Relaxed structures: HfZrMoIr

In HfZrMoIr, a fraction x of the Mo atoms was replaced by W. Every composition used one cell of 16 atoms with 4 of these sites, and the atoms and the lattice relaxed.

HfZrMoIr (F-43m), relaxed in PBEsol (VASP):
{"group": "F-43m", "cell": {"a": 6.508}, "sites": [["Hf", "4a", 0, 0, 0], ["Ir", "4d", 0.25, 0.25, 0.75], ["Mo", "4c", 0.25, 0.25, 0.25], ["Zr", "4b", 0, 0, 0.5]]}

HfZrMoIr (F-43m), relaxed in LDA (our DFT code):
{"group": "F-43m", "cell": {"a": 6.462}, "sites": [["Hf", "4a", 0, 0, 0], ["Ir", "4d", 0.25, 0.25, 0.75], ["Mo", "4c", 0.25, 0.25, 0.25], ["Zr", "4b", 0, 0, 0.5]]}

HfZrMoIr (F-43m), relaxed in r2SCAN+SOC (our DFT code):
{"group": "F-43m", "cell": {"a": 6.562}, "sites": [["Hf", "4a", 0, 0, 0], ["Ir", "4d", 0.25, 0.25, 0.75], ["Mo", "4c", 0.25, 0.25, 0.25], ["Zr", "4b", 0, 0, 0.5]]}

HfZrMoIr (F-43m), relaxed in r2SCAN-L (VASP):
{"group": "F-43m", "cell": {"a": 6.582}, "sites": [["Hf", "4a", 0, 0, 0], ["Ir", "4d", 0.25, 0.25, 0.75], ["Mo", "4c", 0.25, 0.25, 0.25], ["Zr", "4b", 0, 0, 0.5]]}

HfZrMoIr (F-43m), relaxed in HSE06 (our DFT code):
{"group": "F-43m", "cell": {"a": 6.55}, "sites": [["Hf", "4a", 0, 0, 0], ["Ir", "4d", 0.25, 0.25, 0.75], ["Mo", "4c", 0.25, 0.25, 0.25], ["Zr", "4b", 0, 0, 0.5]]}

Hf4Zr4Mo3WIr4 (P-43m), relaxed in PBEsol (VASP):
{"group": "P-43m", "cell": {"a": 6.512}, "sites": [["Hf", "4e", 0.2504, 0.2504, 0.7496], ["Ir", "1b", 0.5, 0.5, 0.5], ["Ir", "3d", 0, 0, 0.5], ["Mo", "3c", 0, 0.5, 0.5], ["W", "1a", 0, 0, 0], ["Zr", "4e", 0.2505, 0.2505, 0.2505]]}

Hf4Zr4Mo3WIr4 (P-43m), relaxed in LDA (our DFT code):
{"group": "P-43m", "cell": {"a": 6.465}, "sites": [["Hf", "4e", 0.2503, 0.2503, 0.7497], ["Ir", "1b", 0.5, 0.5, 0.5], ["Ir", "3d", 0, 0, 0.5], ["Mo", "3c", 0, 0.5, 0.5], ["W", "1a", 0, 0, 0], ["Zr", "4e", 0.2505, 0.2505, 0.2505]]}

Hf4Zr4Mo3WIr4 (P-43m), relaxed in r2SCAN+SOC (our DFT code):
{"group": "P-43m", "cell": {"a": 6.566}, "sites": [["Hf", "4e", 0.2504, 0.2504, 0.7496], ["Ir", "1b", 0.5, 0.5, 0.5], ["Ir", "3d", 0, 0, 0.5], ["Mo", "3c", 0, 0.5, 0.5], ["W", "1a", 0, 0, 0], ["Zr", "4e", 0.2507, 0.2507, 0.2507]]}

Hf4Zr4Mo3WIr4 (P-43m), relaxed in r2SCAN-L (VASP):
{"group": "P-43m", "cell": {"a": 6.586}, "sites": [["Hf", "4e", 0.2502, 0.2502, 0.7498], ["Ir", "1b", 0.5, 0.5, 0.5], ["Ir", "3d", 0, 0, 0.5], ["Mo", "3c", 0, 0.5, 0.5], ["W", "1a", 0, 0, 0], ["Zr", "4e", 0.2505, 0.2505, 0.2505]]}

Hf4Zr4Mo3WIr4 (P-43m), relaxed in HSE06 (our DFT code):
{"group": "P-43m", "cell": {"a": 6.554}, "sites": [["Hf", "4e", 0.2504, 0.2504, 0.7496], ["Ir", "1b", 0.5, 0.5, 0.5], ["Ir", "3d", 0, 0, 0.5], ["Mo", "3c", 0, 0.5, 0.5], ["W", "1a", 0, 0, 0], ["Zr", "4e", 0.2505, 0.2505, 0.2505]]}

Hf2Zr2MoWIr2 (P-4m2), relaxed in r2SCAN (our DFT code):
{"group": "P-4m2", "cell": {"a": 4.645, "c": 6.571}, "sites": [["Hf", "2g", 0, 0.5, 0.2495], ["Ir", "1b", 0.5, 0.5, 0], ["Ir", "1d", 0, 0, 0.5], ["Mo", "1a", 0, 0, 0], ["W", "1c", 0.5, 0.5, 0.5], ["Zr", "2g", 0, 0.5, 0.7511]]}

Hf2Zr2MoWIr2 (P-4m2), relaxed in PBEsol (VASP):
{"group": "P-4m2", "cell": {"a": 4.607, "c": 6.517}, "sites": [["Hf", "2g", 0, 0.5, 0.2493], ["Ir", "1b", 0.5, 0.5, 0], ["Ir", "1d", 0, 0, 0.5], ["Mo", "1a", 0, 0, 0], ["W", "1c", 0.5, 0.5, 0.5], ["Zr", "2g", 0, 0.5, 0.751]]}

Hf2Zr2MoWIr2 (P-4m2), relaxed in LDA (our DFT code):
{"group": "P-4m2", "cell": {"a": 4.574, "c": 6.47}, "sites": [["Hf", "2g", 0, 0.5, 0.2494], ["Ir", "1b", 0.5, 0.5, 0], ["Ir", "1d", 0, 0, 0.5], ["Mo", "1a", 0, 0, 0], ["W", "1c", 0.5, 0.5, 0.5], ["Zr", "2g", 0, 0.5, 0.751]]}

Hf2Zr2MoWIr2 (P-4m2), relaxed in r2SCAN+SOC (our DFT code):
{"group": "P-4m2", "cell": {"a": 4.646, "c": 6.571}, "sites": [["Hf", "2g", 0, 0.5, 0.2493], ["Ir", "1b", 0.5, 0.5, 0], ["Ir", "1d", 0, 0, 0.5], ["Mo", "1a", 0, 0, 0], ["W", "1c", 0.5, 0.5, 0.5], ["Zr", "2g", 0, 0.5, 0.7514]]}

Hf2Zr2MoWIr2 (P-4m2), relaxed in r2SCAN-L (VASP):
{"group": "P-4m2", "cell": {"a": 4.66, "c": 6.592}, "sites": [["Hf", "2g", 0, 0.5, 0.2495], ["Ir", "1b", 0.5, 0.5, 0], ["Ir", "1d", 0, 0, 0.5], ["Mo", "1a", 0, 0, 0], ["W", "1c", 0.5, 0.5, 0.5], ["Zr", "2g", 0, 0.5, 0.751]]}

Hf2Zr2MoWIr2 (P-4m2), relaxed in HSE06 (our DFT code):
{"group": "P-4m2", "cell": {"a": 4.637, "c": 6.557}, "sites": [["Hf", "2g", 0, 0.5, 0.2493], ["Ir", "1b", 0.5, 0.5, 0], ["Ir", "1d", 0, 0, 0.5], ["Mo", "1a", 0, 0, 0], ["W", "1c", 0.5, 0.5, 0.5], ["Zr", "2g", 0, 0.5, 0.7511]]}

Hf4Zr4MoW3Ir4 (P-43m), relaxed in PBEsol (VASP):
{"group": "P-43m", "cell": {"a": 6.521}, "sites": [["Hf", "4e", 0.2496, 0.2496, 0.7504], ["Ir", "1b", 0.5, 0.5, 0.5], ["Ir", "3d", 0, 0, 0.5], ["Mo", "1a", 0, 0, 0], ["W", "3c", 0, 0.5, 0.5], ["Zr", "4e", 0.2495, 0.2495, 0.2495]]}

Hf4Zr4MoW3Ir4 (P-43m), relaxed in LDA (our DFT code):
{"group": "P-43m", "cell": {"a": 6.473}, "sites": [["Hf", "4e", 0.2497, 0.2497, 0.7503], ["Ir", "1b", 0.5, 0.5, 0.5], ["Ir", "3d", 0, 0, 0.5], ["Mo", "1a", 0, 0, 0], ["W", "3c", 0, 0.5, 0.5], ["Zr", "4e", 0.2495, 0.2495, 0.2495]]}

Hf4Zr4MoW3Ir4 (P-43m), relaxed in r2SCAN+SOC (our DFT code):
{"group": "P-43m", "cell": {"a": 6.575}, "sites": [["Hf", "4e", 0.2496, 0.2496, 0.7504], ["Ir", "1b", 0.5, 0.5, 0.5], ["Ir", "3d", 0, 0, 0.5], ["Mo", "1a", 0, 0, 0], ["W", "3c", 0, 0.5, 0.5], ["Zr", "4e", 0.2493, 0.2493, 0.2493]]}

Hf4Zr4MoW3Ir4 (P-43m), relaxed in r2SCAN-L (VASP):
{"group": "P-43m", "cell": {"a": 6.595}, "sites": [["Hf", "4e", 0.2498, 0.2498, 0.7502], ["Ir", "1b", 0.5, 0.5, 0.5], ["Ir", "3d", 0, 0, 0.5], ["Mo", "1a", 0, 0, 0], ["W", "3c", 0, 0.5, 0.5], ["Zr", "4e", 0.2495, 0.2495, 0.2495]]}

Hf4Zr4MoW3Ir4 (P-43m), relaxed in HSE06 (our DFT code):
{"group": "P-43m", "cell": {"a": 6.561}, "sites": [["Hf", "4e", 0.2497, 0.2497, 0.7503], ["Ir", "1b", 0.5, 0.5, 0.5], ["Ir", "3d", 0, 0, 0.5], ["Mo", "1a", 0, 0, 0], ["W", "3c", 0, 0.5, 0.5], ["Zr", "4e", 0.2495, 0.2495, 0.2495]]}

HfZrWIr (F-43m), relaxed in r2SCAN (our DFT code):
{"group": "F-43m", "cell": {"a": 6.578}, "sites": [["Hf", "4a", 0, 0, 0], ["Ir", "4d", 0.25, 0.25, 0.75], ["W", "4c", 0.25, 0.25, 0.25], ["Zr", "4b", 0, 0, 0.5]]}

HfZrWIr (F-43m), relaxed in PBEsol (VASP):
{"group": "F-43m", "cell": {"a": 6.526}, "sites": [["Hf", "4a", 0, 0, 0], ["Ir", "4d", 0.25, 0.25, 0.75], ["W", "4c", 0.25, 0.25, 0.25], ["Zr", "4b", 0, 0, 0.5]]}

HfZrWIr (F-43m), relaxed in LDA (our DFT code):
{"group": "F-43m", "cell": {"a": 6.477}, "sites": [["Hf", "4a", 0, 0, 0], ["Ir", "4d", 0.25, 0.25, 0.75], ["W", "4c", 0.25, 0.25, 0.25], ["Zr", "4b", 0, 0, 0.5]]}

HfZrWIr (F-43m), relaxed in r2SCAN+SOC (our DFT code):
{"group": "F-43m", "cell": {"a": 6.58}, "sites": [["Hf", "4a", 0, 0, 0], ["Ir", "4d", 0.25, 0.25, 0.75], ["W", "4c", 0.25, 0.25, 0.25], ["Zr", "4b", 0, 0, 0.5]]}

HfZrWIr (F-43m), relaxed in r2SCAN-L (VASP):
{"group": "F-43m", "cell": {"a": 6.6}, "sites": [["Hf", "4a", 0, 0, 0], ["Ir", "4d", 0.25, 0.25, 0.75], ["W", "4c", 0.25, 0.25, 0.25], ["Zr", "4b", 0, 0, 0.5]]}

HfZrWIr (F-43m), relaxed in HSE06 (our DFT code):
{"group": "F-43m", "cell": {"a": 6.565}, "sites": [["Hf", "4a", 0, 0, 0], ["Ir", "4d", 0.25, 0.25, 0.75], ["W", "4c", 0.25, 0.25, 0.25], ["Zr", "4b", 0, 0, 0.5]]}
